Relaxed structures: GaAl3O6

In GaAl3O6, one Al atom in 12 (site 1 of 3) was replaced by Si, Zn or Er. All runs used one cell of 40 atoms, in which the atoms and the lattice relaxed.

Si substituting for Al (site 1 of 3) in GaAl3O6 (R3), 1 in 12, relaxed in PBEsol (VASP):
{"group": "R3", "cell": {"a": 9.701, "c": 13.165}, "sites": [["Al", "3a", 0, 0, 0.348], ["Al", "3a", 0, 0, 0.8577], ["Al", "9b", 0.1655, 0.3345, 0.1869], ["Al", "9b", 0.167, 0.3346, 0.9816], ["Al", "9b", 0.1672, 0.8317, 0.6808], ["Ga", "3a", 0, 0, 0.14], ["Ga", "9b", 0.1666, 0.335, 0.4692], ["O", "9b", 0.0013, 0.3464, 0.2529], ["O", "9b", 0.0043, 0.8456, 0.2534], ["O", "9b", 0.0046, 0.8389, 0.5913], ["O", "9b", 0.0096, 0.6531, 0.7505], ["O", "9b", 0.0122, 0.189, 0.0835], ["O", "9b", 0.0122, 0.1501, 0.7474], ["O", "9b", 0.1674, 0.6789, 0.5864], ["O", "9b", 0.1769, 0.487, 0.0833], ["Si", "3a", 0, 0, 0.6522]]}

Zn substituting for Al (site 1 of 3) in GaAl3O6 (R3), 1 in 12, spin-polarized, relaxed in PBEsol (VASP):
{"group": "R3", "cell": {"a": 9.706, "c": 13.165}, "sites": [["Al", "3a", 0, 0, 0.3491], ["Al", "3a", 0, 0, 0.8508], ["Al", "9b", 0.0003, 0.5007, 0.6478], ["Al", "9b", 0.0032, 0.5012, 0.8528], ["Al", "9b", 0.1665, 0.3341, 0.6823], ["Ga", "3a", 0, 0, 0.1415], ["Ga", "9b", 0.0014, 0.5023, 0.141], ["O", "9b", 0.0008, 0.8461, 0.2527], ["O", "9b", 0.0035, 0.3452, 0.2544], ["O", "9b", 0.0088, 0.6539, 0.7489], ["O", "9b", 0.0096, 0.1594, 0.7546], ["O", "9b", 0.0126, 0.8198, 0.5836], ["O", "9b", 0.0137, 0.1872, 0.0837], ["O", "9b", 0.1705, 0.6781, 0.5869], ["O", "9b", 0.1752, 0.487, 0.0842], ["Zn", "3a", 0, 0, 0.64]]}
